Relaxed structures: ScBi2Se4

In ScBi2Se4, every Se atom was replaced by S or Te. Each began in the structure of ScBi2Se4, and the atoms and the lattice relaxed within its symmetry.

ScBi2S4 (R-3m), relaxed in rVV10:
{"group": "R-3m", "cell": {"a": 3.814, "c": 40.739}, "sites": [["Bi", "6c", 0, 0, 0.4299], ["S", "6c", 0, 0, 0.137], ["S", "6c", 0, 0, 0.2985], ["Sc", "3a", 0, 0, 0]]}

ScBi2Te4 (R-3m), relaxed in rVV10:
{"group": "R-3m", "cell": {"a": 4.248, "c": 45.085}, "sites": [["Bi", "6c", 0, 0, 0.4276], ["Sc", "3a", 0, 0, 0], ["Te", "6c", 0, 0, 0.136], ["Te", "6c", 0, 0, 0.2962]]}

ScBi2S4 (R-3m), held on the lattice of ScBi2Se4, relaxed in r2SCAN+rVV10:
{"group": "R-3m", "cell": {"a": 3.894, "c": 42.238}, "sites": [["Bi", "6c", 0, 0, 0.4235], ["S", "6c", 0, 0, 0.1252], ["S", "6c", 0, 0, 0.3003], ["Sc", "3a", 0, 0, 0]]}

ScBi2S4 (R-3m), held on the lattice of ScBi2Se4, relaxed in rVV10:
{"group": "R-3m", "cell": {"a": 3.972, "c": 42.367}, "sites": [["Bi", "6c", 0, 0, 0.4238], ["S", "6c", 0, 0, 0.1254], ["S", "6c", 0, 0, 0.3005], ["Sc", "3a", 0, 0, 0]]}
